Monoclinic AgBSe2 from first principles

AgBSe2 was modelled from AgBS2 (C2/c) by replacing S by Se.

Our DFT code relaxed the cell in r2SCAN, with our DFT code's soft PAW datasets, plane waves to 500 eV, Gaussian smearing of 0.02 eV. That geometry also served for G0W0@PBEsol (VASP). A copy was also relaxed with PBEsol (our DFT code).

Computing times, on virtual CPUs of a shared AMD EPYC server
Method | k-points | One run
r2SCAN (our DFT code) | 5×5×5 | 58 s on 1 CPU
PBEsol (our DFT code) | 5×5×5 | 38 s on 1 CPU
r2SCAN+rVV10 (our DFT code) | 5×5×5 | 24 s on 1 CPU
PBEsol0 (VASP) | 3×3×3 | not given
G0W0@PBEsol (VASP) | 3×3×3 | not given
RPA@r2SCAN (VASP) | n/a | not given
One run is the wall time to compute the 8-atom cell from scratch, at fixed geometry with those k-points, plus any analysis of its bands, orbitals and charges, which differs between methods. Semilocal runs correct the energies, forces and stresses of PBEsol0 (VASP) for a coarse k-mesh, and a single run's time leaves them out. The RPA's time for a cell covers about twenty starts of its program, on the primitive cell and several k-meshes, which count as one run.

The G0W0@PBEsol k-mesh misses a band edge, which was reached by a step of 0.24 eV along the r2SCAN bands.

The crystal is monoclinic, C2/c (No. 15), with a = 8.060 Å, b = 9.122 Å, c = 5.520 Å, β = 120.6°. Its sites are B 4e (0, 0.508, 1/4); Se 8f (0.154, 0.378, 0.123); Ag 4e (0, 0.066, 3/4). B has 4 Se at 2.06 to 2.07 Å.

At 0 K, r2SCAN finds a vibration that is very soft or unstable. The RPA's numerical error is about 5 meV per atom in a crystal with a clear gap and 15 in one without, or at times three times that, so it doesn't resolve smaller differences. In RPA@r2SCAN (VASP), at the r2SCAN geometry, this crystal's formation energy from the elements is −0.123 eV/atom.

Property | r2SCAN | G0W0@PBEsol | PBEsol
Band gap (eV) | 1.58 | 2.06 | 1.12
Formation energy (eV/atom) | −0.103 | n/a | −0.021
Volume per atom (Å³) | 21.84 | n/a | 20.72
Bulk modulus (GPa) | n/a | n/a | 24
Harmonic-mean electron mass (m_e) | 0.600 | n/a | n/a
Harmonic-mean hole mass (m_e) | 0.64 | n/a | 0.56

In r2SCAN the gap is indirect; the valence edge is mainly Se p and Ag d. The hybrid PBEsol0 in the program VASP disagrees on the band gap, giving 2.87 eV. AM05 in the program VASP has no result, as its relaxation didn't settle in 14 steps. LDA in the program GPAW has no result, as its relaxation didn't settle in 14 steps.